Relaxed structures: HfSi

In HfSi, every Si atom was replaced by Ge or Pb. Each began in the structure of HfSi, and the atoms and the lattice relaxed within its symmetry.

HfSi (Pnma), relaxed in PBEsol (our DFT code):
{"group": "Pnma", "cell": {"a": 6.823, "b": 3.758, "c": 5.202}, "sites": [["Hf", "4c", 0.1755, 0.25, 0.1264], ["Si", "4c", 0.0431, 0.25, 0.6402]]}

HfSi (Pnma), relaxed in MS-PBEl (VASP):
{"group": "Pnma", "cell": {"a": 6.859, "b": 3.774, "c": 5.222}, "sites": [["Hf", "4c", 0.1753, 0.25, 0.1261], ["Si", "4c", 0.0434, 0.25, 0.64]]}

HfSi (Pnma), relaxed in HSE06 (our DFT code):
{"group": "Pnma", "cell": {"a": 6.874, "b": 3.778, "c": 5.232}, "sites": [["Hf", "4c", 0.1754, 0.25, 0.126], ["Si", "4c", 0.0432, 0.25, 0.6398]]}

HfSi (Pnma), relaxed in optB88-vdW (CP2K):
{"group": "Pnma", "cell": {"a": 6.915, "b": 3.788, "c": 5.248}, "sites": [["Hf", "4c", 0.1754, 0.25, 0.1266], ["Si", "4c", 0.0449, 0.25, 0.6429]]}

HfGe (Pnma), relaxed in PBEsol (our DFT code):
{"group": "Pnma", "cell": {"a": 6.899, "b": 3.9, "c": 5.296}, "sites": [["Ge", "4c", 0.0477, 0.25, 0.6564], ["Hf", "4c", 0.1779, 0.25, 0.1348]]}

HfGe (Pnma), relaxed in optB88-vdW (CP2K):
{"group": "Pnma", "cell": {"a": 7.013, "b": 3.985, "c": 5.391}, "sites": [["Ge", "4c", 0.0504, 0.25, 0.6654], ["Hf", "4c", 0.1793, 0.25, 0.1407]]}

HfPb (Cmcm), relaxed in LDA (VASP):
{"group": "Cmcm", "cell": {"a": 4.142, "b": 5.087, "c": 8.489}, "sites": [["Hf", "4c", 0, 0.0043, 0.25], ["Pb", "4b", 0, 0.5, 0]]}

HfPb (Cmcm), relaxed in MS-PBEl (VASP):
{"group": "Cmcm", "cell": {"a": 4.193, "b": 5.162, "c": 8.558}, "sites": [["Hf", "4c", 0, 0.0007, 0.25], ["Pb", "4b", 0, 0.5, 0]]}

HfPb (started in Cmcm), relaxed in r2SCAN (our DFT code):
{"group": "Cmmm", "cell": {"a": 4.186, "b": 5.25, "c": 4.273}, "sites": [["Hf", "2d", 0, 0, 0.5], ["Pb", "2b", 0, 0.5, 0]]}

HfPb (Cmcm), relaxed in HSE06 (our DFT code):
{"group": "Cmcm", "cell": {"a": 4.194, "b": 5.24, "c": 8.541}, "sites": [["Hf", "4c", 0, 0.0001, 0.25], ["Pb", "4b", 0, 0.5, 0]]}

HfPb (Cmcm), relaxed in optB88-vdW (CP2K):
{"group": "Cmcm", "cell": {"a": 4.167, "b": 5.347, "c": 8.76}, "sites": [["Hf", "4c", 0, 0.0005, 0.25], ["Pb", "4b", 0, 0.5, 0]]}

HfGe (Pnma), held on the lattice of HfSi, relaxed in PBEsol (our DFT code):
{"group": "Pnma", "cell": {"a": 6.823, "b": 3.758, "c": 5.202}, "sites": [["Ge", "4c", 0.0476, 0.25, 0.6537], ["Hf", "4c", 0.1767, 0.25, 0.131]]}

HfGe (Pnma), held on the lattice of HfSi, relaxed in r2SCAN (our DFT code):
{"group": "Pnma", "cell": {"a": 6.865, "b": 3.774, "c": 5.226}, "sites": [["Ge", "4c", 0.0478, 0.25, 0.6534], ["Hf", "4c", 0.1766, 0.25, 0.1308]]}

HfGe (Pnma), held on the lattice of HfSi, relaxed in optB88-vdW (CP2K):
{"group": "Pnma", "cell": {"a": 6.915, "b": 3.788, "c": 5.248}, "sites": [["Ge", "4c", 0.049, 0.25, 0.6585], ["Hf", "4c", 0.1773, 0.25, 0.133]]}
